Relaxed structures: Ta7NbC4

The amount of B in Ta7NbC4 was varied, by putting it in place of one C atom (site 4 of 4) in cells of 36 and 12 atoms. In each cell the atoms and the lattice relaxed.

Ta7NbC4 (P3m1), relaxed in PBEsol (our DFT code):
{"group": "P3m1", "cell": {"a": 3.097, "c": 19.701}, "sites": [["C", "1a", 0, 0, 0.0002], ["C", "1a", 0, 0, 0.2499], ["C", "1a", 0, 0, 0.4993], ["C", "1a", 0, 0, 0.7503], ["Nb", "1b", "1/3", "2/3", 0.5627], ["Ta", "1b", "1/3", "2/3", 0.0633], ["Ta", "1b", "1/3", "2/3", 0.313], ["Ta", "1b", "1/3", "2/3", 0.8135], ["Ta", "1c", "2/3", "1/3", 0.1868], ["Ta", "1c", "2/3", "1/3", 0.4367], ["Ta", "1c", "2/3", "1/3", 0.6872], ["Ta", "1c", "2/3", "1/3", 0.9371]]}

Ta7NbC4 (P3m1), relaxed in SG4 (VASP):
{"group": "P3m1", "cell": {"a": 3.098, "c": 19.717}, "sites": [["C", "1a", 0, 0, 0.0001], ["C", "1a", 0, 0, 0.25], ["C", "1a", 0, 0, 0.4995], ["C", "1a", 0, 0, 0.7502], ["Nb", "1b", "1/3", "2/3", 0.5626], ["Ta", "1b", "1/3", "2/3", 0.0632], ["Ta", "1b", "1/3", "2/3", 0.313], ["Ta", "1b", "1/3", "2/3", 0.8134], ["Ta", "1c", "2/3", "1/3", 0.1869], ["Ta", "1c", "2/3", "1/3", 0.4369], ["Ta", "1c", "2/3", "1/3", 0.6871], ["Ta", "1c", "2/3", "1/3", 0.9371]]}

Ta7NbC4 (P3m1), relaxed in r2SCAN+SOC (our DFT code):
{"group": "P3m1", "cell": {"a": 3.112, "c": 19.785}, "sites": [["C", "1a", 0, 0, 0.0002], ["C", "1a", 0, 0, 0.2498], ["C", "1a", 0, 0, 0.4989], ["C", "1a", 0, 0, 0.7505], ["Nb", "1b", "1/3", "2/3", 0.563], ["Ta", "1b", "1/3", "2/3", 0.0634], ["Ta", "1b", "1/3", "2/3", 0.313], ["Ta", "1b", "1/3", "2/3", 0.8138], ["Ta", "1c", "2/3", "1/3", 0.1866], ["Ta", "1c", "2/3", "1/3", 0.4363], ["Ta", "1c", "2/3", "1/3", 0.6874], ["Ta", "1c", "2/3", "1/3", 0.937]]}

Ta7NbC4 (P3m1), relaxed in HSE06 (our DFT code):
{"group": "P3m1", "cell": {"a": 3.105, "c": 19.758}, "sites": [["C", "1a", 0, 0, 0.0001], ["C", "1a", 0, 0, 0.2499], ["C", "1a", 0, 0, 0.4994], ["C", "1a", 0, 0, 0.7503], ["Nb", "1b", "1/3", "2/3", 0.5627], ["Ta", "1b", "1/3", "2/3", 0.0633], ["Ta", "1b", "1/3", "2/3", 0.3131], ["Ta", "1b", "1/3", "2/3", 0.8135], ["Ta", "1c", "2/3", "1/3", 0.1867], ["Ta", "1c", "2/3", "1/3", 0.4368], ["Ta", "1c", "2/3", "1/3", 0.687], ["Ta", "1c", "2/3", "1/3", 0.9371]]}

B substituting for C (site 4 of 4) in Ta7NbC4 (P3m1), 8.33% B, relaxed in r2SCAN (our DFT code):
{"group": "P31m", "cell": {"a": 5.399, "c": 19.826}, "sites": [["B", "1a", 0, 0, 0.2495], ["C", "1a", 0, 0, 0.5016], ["C", "1a", 0, 0, 0.7502], ["C", "1a", 0, 0, 0.9992], ["C", "2b", "1/3", "2/3", 0.2495], ["C", "2b", "1/3", "2/3", 0.5016], ["C", "2b", "1/3", "2/3", 0.7502], ["C", "2b", "1/3", "2/3", 0.9992], ["Nb", "3c", 0, 0.3334, 0.4378], ["Ta", "3c", 0, 0.3333, 0.687], ["Ta", "3c", 0, 0.3334, 0.9361], ["Ta", "3c", 0, 0.337, 0.1853], ["Ta", "3c", 0, 0.663, 0.3136], ["Ta", "3c", 0, 0.6666, 0.5641], ["Ta", "3c", 0, 0.6667, 0.8134], ["Ta", "3c", 0, 0.6667, 0.0623]]}

B substituting for C (site 4 of 4) in Ta7NbC4 (P3m1), 8.33% B, relaxed in PBEsol (our DFT code):
{"group": "P31m", "cell": {"a": 5.369, "c": 19.739}, "sites": [["B", "1a", 0, 0, 0.2497], ["C", "1a", 0, 0, 0.5013], ["C", "1a", 0, 0, 0.7501], ["C", "1a", 0, 0, 0.9992], ["C", "2b", "1/3", "2/3", 0.2496], ["C", "2b", "1/3", "2/3", 0.5013], ["C", "2b", "1/3", "2/3", 0.7501], ["C", "2b", "1/3", "2/3", 0.9993], ["Nb", "3c", 0, 0.3333, 0.4379], ["Ta", "3c", 0, 0.3333, 0.687], ["Ta", "3c", 0, 0.3334, 0.9362], ["Ta", "3c", 0, 0.3376, 0.1854], ["Ta", "3c", 0, 0.6625, 0.3138], ["Ta", "3c", 0, 0.6666, 0.5639], ["Ta", "3c", 0, 0.6667, 0.8132], ["Ta", "3c", 0, 0.6668, 0.0623]]}

B substituting for C (site 4 of 4) in Ta7NbC4 (P3m1), 8.33% B, relaxed in SG4 (VASP):
{"group": "P31m", "cell": {"a": 5.371, "c": 19.755}, "sites": [["B", "1a", 0, 0, 0.7502], ["C", "1a", 0, 0, 0.0008], ["C", "1a", 0, 0, 0.2499], ["C", "1a", 0, 0, 0.4989], ["C", "2b", "1/3", "2/3", 0.0007], ["C", "2b", "1/3", "2/3", 0.2499], ["C", "2b", "1/3", "2/3", 0.4989], ["C", "2b", "1/3", "2/3", 0.7503], ["Nb", "3c", 0, 0.6667, 0.562], ["Ta", "3c", 0, 0.3332, 0.9377], ["Ta", "3c", 0, 0.3333, 0.1869], ["Ta", "3c", 0, 0.3334, 0.4362], ["Ta", "3c", 0, 0.3376, 0.6861], ["Ta", "3c", 0, 0.6624, 0.8145], ["Ta", "3c", 0, 0.6666, 0.0638], ["Ta", "3c", 0, 0.6667, 0.313]]}

B substituting for C (site 4 of 4) in Ta7NbC4 (P3m1), 8.33% B, relaxed in r2SCAN+SOC (our DFT code):
{"group": "P31m", "cell": {"a": 5.396, "c": 19.819}, "sites": [["B", "1a", 0, 0, 0.7505], ["C", "1a", 0, 0, 0.0007], ["C", "1a", 0, 0, 0.2498], ["C", "1a", 0, 0, 0.4984], ["C", "2b", "1/3", "2/3", 0.0008], ["C", "2b", "1/3", "2/3", 0.2498], ["C", "2b", "1/3", "2/3", 0.4984], ["C", "2b", "1/3", "2/3", 0.7506], ["Nb", "3c", 0, 0.6666, 0.5623], ["Ta", "3c", 0, 0.3333, 0.9376], ["Ta", "3c", 0, 0.3333, 0.1866], ["Ta", "3c", 0, 0.3334, 0.4359], ["Ta", "3c", 0, 0.337, 0.6865], ["Ta", "3c", 0, 0.6629, 0.8147], ["Ta", "3c", 0, 0.6666, 0.0639], ["Ta", "3c", 0, 0.6667, 0.313]]}

B substituting for C (site 4 of 4) in Ta7NbC4 (P3m1), 25% B, relaxed in r2SCAN (our DFT code):
12
Lattice="3.1257 0 0 -1.5628 2.7069 0 0 0 19.9027" pbc="T T T"
C 0 0 0.041
Ta 0 1.805 1.288
Ta 1.563 0.902 3.723
C 0 0 4.973
Ta 0 1.805 6.223
Ta 1.563 0.902 8.661
C 0 0 9.895
Nb 0 1.805 11.161
Ta 1.563 0.902 13.623
B 0 0 14.936
Ta 0 1.805 16.252
Ta 1.563 0.902 18.689

B substituting for C (site 4 of 4) in Ta7NbC4 (P3m1), 25% B, relaxed in PBEsol (our DFT code):
12
Lattice="3.1068 0 0 -1.5534 2.6906 0 0 0 19.8181" pbc="T T T"
C 0 0 0.037
Ta 0 1.794 1.278
Ta 1.553 0.897 3.709
C 0 0 4.953
Ta 0 1.794 6.197
Ta 1.553 0.897 8.631
C 0 0 9.861
Nb 0 1.794 11.114
Ta 1.553 0.897 13.557
B 0 0 14.869
Ta 0 1.794 16.185
Ta 1.553 0.897 18.609

B substituting for C (site 4 of 4) in Ta7NbC4 (P3m1), 25% B, relaxed in SG4 (VASP):
12
Lattice="3.1077 0 0 -1.5538 2.6913 0 0 0 19.8376" pbc="T T T"
C 0 0 0.037
Ta 0 1.794 1.279
Ta 1.554 0.897 3.714
C 0 0 4.959
Ta 0 1.794 6.203
Ta 1.554 0.897 8.642
C 0 0 9.874
Nb 0 1.794 11.122
Ta 1.554 0.897 13.568
B 0 0 14.882
Ta 0 1.794 16.199
Ta 1.554 0.897 18.627

B substituting for C (site 4 of 4) in Ta7NbC4 (P3m1), 25% B, relaxed in r2SCAN+SOC (our DFT code):
12
Lattice="3.124 0 0 -1.562 2.7055 0 0 0 19.8901" pbc="T T T"
C 0 0 0.04
Ta 0 1.804 1.286
Ta 1.562 0.902 3.72
C 0 0 4.969
Ta 0 1.804 6.218
Ta 1.562 0.902 8.655
C 0 0 9.889
Nb 0 1.804 11.157
Ta 1.562 0.902 13.616
B 0 0 14.927
Ta 0 1.804 16.242
Ta 1.562 0.902 18.677
